PtPdVSi (Pmc21)

This crystal was derived from PtPdGeSi (Pmc21; itself made from PtSi by substitution) by replacing Ge by V.

The geometry is from PBEsol (GPAW, 600 eV cutoff) under symmetry constraints. Single-point runs followed with LAK (VASP).

Computing times, on virtual CPUs of a shared server
Method | k-points | One run
PBEsol (GPAW) | 11×6×7 | 3.7 min on 8 CPUs
LAK (VASP) | 11×6×7 | not given
One run is the wall time to compute the 8-atom cell from scratch, at fixed geometry with those k-points, plus any analysis of its bands, orbitals and charges, which differs between methods.

The cell's proportions changed by 46% as it relaxed. The density of states is a broadened average over interpolated bands, and can be 20% or more from the value at the Fermi level itself. The spins were started parallel, and another order may lie lower.

Property | PBEsol | LAK
Formation energy (eV/atom) | −0.387 | n/a
Spin moment per atom (μB) | 0.30 | 0.59
Volume per atom (Å³) | 14.07 | n/a
Density of states at E_F (states/eV per atom) | 0.85 | 0.44

It has no band gap in PBEsol, and the states at the Fermi level are mainly V d. Local-orbital RPBE in the program SIESTA has no result, as it relaxes the crystal to another structure. The machine-learned potential PET-OMat-S has no result, as it relaxes the crystal to another structure.

{"space_group": "Pmc21 (No. 26)", "abc_angstrom": [4.409, 5.39, 4.738], "angles": [90, 90, 90], "sites": [["Si", "2a", 0, 0.329, 0.1202], ["V", "2b", 0.5, 0.1153, 0.8941], ["Pd", "2a", 0, 0.1663, 0.6205], ["Pt", "2b", 0.5, 0.369, 0.3651]]}